Relaxed structures: Al3PAs2

In Al3PAs2, one Al atom in 18 (site 2 of 6) was replaced by Mg or Cd. All runs used one cell of 36 atoms, in which the atoms and the lattice relaxed.

Al3PAs2 (Cm), relaxed in r2SCAN (VASP):
{"group": "Cm", "cell": {"a": 17.279, "b": 3.964, "c": 7.931, "beta": 103.26}, "sites": [["Al", "2a", 0.0007, 0, 0.5074], ["Al", "2a", 0.0031, 0, 0.9944], ["Al", "2a", 0.1648, 0.5, 0.8271], ["Al", "2a", 0.1686, 0.5, 0.3397], ["Al", "2a", 0.3284, 0, 0.666], ["Al", "2a", 0.3346, 0, 0.1656], ["As", "2a", 0.0836, 0, 0.2937], ["As", "2a", 0.2495, 0.5, 0.1225], ["As", "2a", 0.4155, 0, 0.4622], ["As", "2a", 0.4178, 0, 0.9545], ["P", "2a", 0.0849, 0, 0.7903], ["P", "2a", 0.2486, 0.5, 0.6267]]}

Mg substituting for Al (site 2 of 6) in Al3PAs2 (Cm), 1 in 18, relaxed in r2SCAN (VASP):
36
Lattice="-1.8179 3.9832 7.7383 -8.6834 5.969 -0.0084 -8.6721 -5.9527 -0.0201" pbc="T T T"
As -13.242 -1.974 0.92
As -4.564 0.008 0.936
As -13.245 1.993 0.928
Al -11.819 0.011 1.257
Al -3.155 1.998 1.299
Al -11.848 3.984 1.269
As -7.741 -1.963 2.243
As -7.762 1.99 2.224
As -7.744 5.957 2.285
Al -6.354 0.019 2.626
Al -15.045 2.019 2.612
Al -6.359 3.959 2.634
As -10.905 0.01 3.501
As -2.305 1.997 3.6
As -10.98 3.985 3.558
Al -9.559 -1.965 3.906
Al -9.569 1.995 3.903
Al -9.583 5.975 3.92
P -5.503 0.015 4.843
P -14.247 2.101 4.812
P -5.566 3.88 4.836
Mg -12.899 0.019 5.127
Al -12.897 4 5.11
Al -4.21 1.99 5.159
P -8.66 1.988 6.108
P -17.341 4.008 6.108
P -8.636 5.975 6.105
Al -7.325 0.013 6.392
Al -16.01 2.036 6.368
Al -7.336 3.965 6.385
As -11.844 3.986 7.326
As -11.802 0.014 7.446
As -11.841 7.969 7.375
Al -10.442 2 7.691
Al -19.112 4.011 7.701
Al -10.443 5.972 7.662

Mg substituting for Al (site 2 of 6) in Al3PAs2 (Cm), 1 in 18, relaxed in PBE (VASP):
36
Lattice="-1.8324 4.017 7.8031 -8.7567 6.0197 -0.0094 -8.7457 -6.0037 -0.0211" pbc="T T T"
As -13.354 -1.99 0.923
As -4.603 0.008 0.938
As -13.357 2.009 0.932
Al -11.913 0.01 1.266
Al -3.178 2.015 1.309
Al -11.945 4.017 1.278
As -7.827 2.007 2.243
As -7.807 -1.978 2.264
As -7.807 6.008 2.307
Al -15.17 2.039 2.638
Al -6.403 0.02 2.653
Al -6.409 3.99 2.661
As -11.005 0.01 3.538
As -2.328 2.014 3.633
As -11.076 4.018 3.59
Al -9.641 -1.981 3.943
Al -9.649 2.01 3.939
Al -9.664 6.026 3.957
P -5.551 0.016 4.885
P -14.367 2.118 4.854
P -5.613 3.913 4.878
Mg -13.023 0.019 5.169
Al -4.254 2.006 5.204
Al -13.015 4.035 5.151
P -8.731 2.004 6.157
P -17.486 4.042 6.156
P -8.703 6.025 6.154
Al -7.389 0.013 6.44
Al -16.148 2.055 6.413
Al -7.401 3.996 6.43
As -11.94 4.019 7.382
As -11.936 8.037 7.433
As -11.899 0.014 7.499
Al -10.523 6.021 7.72
Al -10.523 2.016 7.753
Al -19.265 4.045 7.762

Cd substituting for Al (site 2 of 6) in Al3PAs2 (Cm), 1 in 18, relaxed in r2SCAN (VASP):
36
Lattice="-1.8221 3.988 7.744 -8.6911 5.9752 -0.0051 -8.6784 -5.9569 -0.0185" pbc="T T T"
As -13.253 -1.974 0.924
As -4.566 0.008 0.938
As -13.253 1.997 0.933
Al -11.834 0.012 1.251
Al -3.169 2.001 1.306
Al -11.86 3.989 1.272
As -7.743 -1.962 2.249
As -7.769 1.99 2.227
As -7.753 5.963 2.294
Al -6.357 0.021 2.628
Al -15.06 2.02 2.607
Al -6.37 3.964 2.629
As -10.882 0.009 3.48
As -2.309 1.999 3.605
As -10.992 3.989 3.562
Al -9.559 -1.976 3.912
Al -9.572 2.008 3.909
Al -9.595 5.98 3.926
P -5.51 0.018 4.848
P -14.283 2.131 4.814
P -5.592 3.859 4.835
Cd -12.913 0.025 5.131
Al -12.904 4.011 5.115
Al -4.208 1.988 5.168
P -8.668 1.991 6.115
P -17.359 4.017 6.119
P -8.648 5.982 6.112
Al -7.331 0.015 6.4
Al -16.034 2.04 6.383
Al -7.349 3.973 6.398
As -11.857 3.992 7.332
As -11.855 7.978 7.387
As -11.797 0.02 7.492
Al -10.447 2.015 7.7
Al -19.127 4.009 7.713
Al -10.457 5.979 7.669

Cd substituting for Al (site 2 of 6) in Al3PAs2 (Cm), 1 in 18, relaxed in PBE (VASP):
36
Lattice="-1.8369 4.022 7.8103 -8.7658 6.026 -0.006 -8.7532 -6.0078 -0.0196" pbc="T T T"
As -13.368 -1.99 0.927
As -4.607 0.007 0.942
As -13.368 2.013 0.937
Al -11.93 0.012 1.259
Al -3.194 2.018 1.317
Al -11.959 4.022 1.281
As -7.835 2.007 2.246
As -7.809 -1.978 2.269
As -7.818 6.013 2.316
Al -15.187 2.039 2.633
Al -6.408 0.022 2.656
Al -6.421 3.996 2.657
As -10.981 0.009 3.515
As -2.333 2.016 3.639
As -11.09 4.023 3.594
Al -9.642 -1.993 3.949
Al -9.654 2.024 3.945
Al -9.678 6.032 3.964
P -5.559 0.018 4.891
P -14.405 2.147 4.857
P -5.64 3.894 4.879
Cd -13.034 0.024 5.175
Al -4.254 2.004 5.213
Al -13.025 4.046 5.157
P -8.74 2.007 6.165
P -17.506 4.052 6.169
P -8.718 6.033 6.162
Al -7.397 0.015 6.448
Al -16.174 2.06 6.429
Al -7.416 4.005 6.445
As -11.954 4.025 7.388
As -11.952 8.047 7.447
As -11.897 0.02 7.551
Al -10.539 6.029 7.728
Al -10.529 2.032 7.763
Al -19.283 4.044 7.776
